Relaxed structures: GaAlO3

One point defect at a time was put into GaAlO3: O vacancy (next to 3 Al and 1 Ga); Al vacancy. The perfect cell has 30 atoms. Its lattice was held, and the atoms relaxed.

A neutral O vacancy (next to 3 Al and 1 Ga) in GaAlO3 (C2/m), 30-atom cell, relaxed in LDA (VASP):
29
Lattice="-1.3673 2.9391 5.5165 -4.5885 1.4696 -5.4895 -5.9559 -4.4087 0.027" pbc="T T T"
Al -9.097 -1.471 -3.765
O -9.161 -0.052 -2.405
O -3.214 1.52 -2.433
Al -7.416 -3.015 -1.685
Al -7.425 0.11 -1.619
O -5.601 0.02 -1.435
O -5.601 2.939 -1.436
Ga -4.592 -1.466 -1.127
Ga -10.512 -0.014 -1.107
Ga -4.564 1.483 -1.106
O -7.695 -1.469 -0.687
O -1.824 -0.019 -0.62
O -7.78 1.506 -0.542
O -4.171 -1.463 0.646
O -4.078 1.471 0.643
O -10.103 -0.012 0.668
Ga -7.311 -1.439 1.133
Ga -1.357 -0.047 1.152
O -6.311 -2.944 1.424
O -6.303 0.04 1.43
Ga -7.601 1.472 1.402
O -6.294 2.891 1.45
Al -4.496 0.017 1.747
Al -4.492 2.919 1.752
O -8.637 -1.472 2.458
O -2.691 0 2.455
O -4.632 1.47 3.097
Al -2.843 1.451 3.803
O -6.967 -0.017 4.085

A neutral Al vacancy in GaAlO3 (C2/m), 30-atom cell, spin-polarized, relaxed in LDA (VASP):
29
Lattice="-1.3673 2.9391 5.5165 -4.5885 1.4696 -5.4895 -5.9559 -4.4087 0.027" pbc="T T T"
Al -8.999 -1.487 -3.664
O -7.254 -1.248 -3.145
O -3.374 1.484 -2.531
O -9.242 0.019 -2.409
Al -7.403 -0.003 -1.762
O -5.601 0.007 -1.368
O -5.585 2.936 -1.404
O -5.641 -2.954 -1.335
Ga -4.589 -1.485 -1.117
Ga -10.519 0.006 -1.073
Ga -4.501 1.469 -1.109
O -7.741 1.464 -0.625
O -7.971 -1.229 -0.514
O -2.038 -0.244 -0.526
O -4.172 -1.447 0.664
O -10.01 -0.013 0.686
O -4.175 1.46 0.675
Ga -1.355 -0.01 1.13
Ga -7.304 1.483 1.14
Ga -7.336 -1.469 1.165
O -6.234 -2.94 1.305
O -6.232 2.945 1.444
O -6.311 -0.001 1.57
Al -4.473 0.01 1.806
Al -4.423 2.953 1.834
O -2.661 0.008 2.443
O -2.677 2.722 2.379
O -4.654 1.439 3.1
Al -2.818 1.474 3.748
